Relaxed structures: PbSiO4

Films of PbSiO4 with (100) faces were cut to different thicknesses. Each has the bulk's composition, and bare surfaces. Indices refer to the conventional cell of the ordered crystal (Pmn21). The in-plane lattice was held at the bulk's, and all atoms relaxed.

PbSiO4 (Pmn21), relaxed in LDA (VASP):
{"group": "Pmn2_1", "cell": {"a": 3.007, "b": 9.507, "c": 4.424}, "sites": [["O", "2a", 0, 0.2426, 0.7488], ["O", "2a", 0, 0.4523, 0.2634], ["O", "2a", 0, 0.8191, 0.6779], ["O", "2a", 0, 0.9777, 0.2967], ["Pb", "2a", 0, 0.6507, 0.0077], ["Si", "2a", 0, 0.1023, 0.0055]]}

The (100) surface of PbSiO4 (Pmn21), 4.5 Å film, relaxed in LDA (VASP):
18
Lattice="9.5068 0 0 0 4.4242 0 0 0 16.0075" pbc="T T F"
O 1.627 3.825 5.566
O 4.913 1.33 6.045
Pb 6.313 4.303 6.384
O 7.777 2.948 6.496
Si 0.855 0.058 6.742
O 9.212 1.201 6.721
O 1.936 0.663 8.004
O 6.983 1.117 8.004
Pb 3.985 1.535 8.004
Si 8.459 2.086 8.004
O 0.284 3.412 8.004
O 4.846 3.677 8.004
Si 0.855 0.058 9.266
O 9.212 1.201 9.286
O 7.777 2.948 9.512
Pb 6.313 4.303 9.623
O 4.913 1.33 9.962
O 1.627 3.825 10.441

The (100) surface of PbSiO4 (Pmn21), 6.0 Å film, relaxed in LDA (VASP):
24
Lattice="9.5068 0 0 0 4.4242 0 0 0 17.5112" pbc="T T F"
O 8.107 2.969 5.72
O 0.729 1.028 6.097
O 5.651 1.583 6.303
O 2.775 3.529 6.385
Si 9.121 2.081 6.712
Pb 6.812 4.159 6.874
Si 1.529 4.355 7.065
Pb 3.937 1.995 7.375
O 0.416 3.25 7.526
O 8.121 1.168 7.625
O 5.032 3.931 7.979
O 2.255 0.921 8.206
O 7.252 3.133 9.305
O 4.475 1.719 9.532
O 1.386 3.381 9.886
O 9.091 1.038 9.985
Pb 5.57 4.207 10.136
Si 7.977 2.143 10.446
Pb 2.695 1.947 10.638
Si 0.386 4.293 10.799
O 6.732 1.317 11.126
O 3.856 3.795 11.209
O 8.778 3.24 11.414
O 1.4 0.757 11.791

The (100) surface of PbSiO4 (Pmn21), 7.5 Å film, relaxed in LDA (VASP):
30
Lattice="9.5068 0 0 0 4.4242 0 0 0 19.015" pbc="T T F"
O 4.941 1.668 6.113
O 1.957 3.421 6.2
Pb 6.273 0.025 6.347
O 7.695 2.895 6.589
O 9.338 1.134 6.789
Si 0.914 4.358 7.001
Pb 3.413 2.247 7.708
O 4.775 3.907 7.788
O 7.146 0.929 8.037
Si 8.46 2.053 8.064
O 1.886 0.665 8.169
O 0.204 3.387 8.192
O 9.281 1.197 9.507
O 4.583 1.652 9.507
O 7.652 2.852 9.507
O 2.366 3.097 9.507
Si 1.068 4.289 9.507
Pb 5.974 4.322 9.507
O 1.886 0.665 10.846
O 0.204 3.387 10.823
O 7.146 0.929 10.978
Si 8.46 2.053 10.951
O 4.775 3.907 11.227
Pb 3.413 2.247 11.307
Si 0.914 4.358 12.014
O 9.338 1.134 12.226
O 7.695 2.895 12.426
Pb 6.273 0.025 12.668
O 1.957 3.421 12.815
O 4.941 1.668 12.902

The (100) surface of PbSiO4 (Pmn21), 9.0 Å film, relaxed in LDA (VASP):
36
Lattice="9.5068 0 0 0 4.4242 0 0 0 20.5187" pbc="T T F"
O 7.353 2.659 5.551
O 4.734 1.797 6.03
Pb 5.934 4.319 6.025
O 9.414 0.86 6.056
O 2.056 3.468 6.338
Si 8.305 1.928 6.68
Si 0.737 4.194 6.964
O 7.262 0.934 7.521
O 9.171 3.064 7.461
Pb 3.379 2.362 7.622
O 4.851 3.961 7.792
O 1.303 0.674 8.237
O 4.491 1.691 9.346
Pb 6.102 0.284 9.414
O 2.322 3.234 9.428
O 7.214 2.915 9.547
Si 1.226 0.173 9.846
O 9.441 1.302 10.2
O 0.066 3.514 10.318
Si 8.28 2.385 10.673
O 2.292 0.703 10.972
O 7.185 1.022 11.091
Pb 3.405 2.496 11.105
O 5.016 3.903 11.172
O 8.204 2.886 12.281
O 4.656 1.749 12.727
Pb 6.127 0.15 12.897
O 2.245 3.146 12.998
O 0.336 0.852 13.057
Si 8.769 1.982 13.554
Si 1.201 4.14 13.839
O 7.451 1.256 14.181
Pb 3.573 2.106 14.494
O 0.093 3.072 14.462
O 4.773 4.009 14.489
O 2.154 0.447 14.968
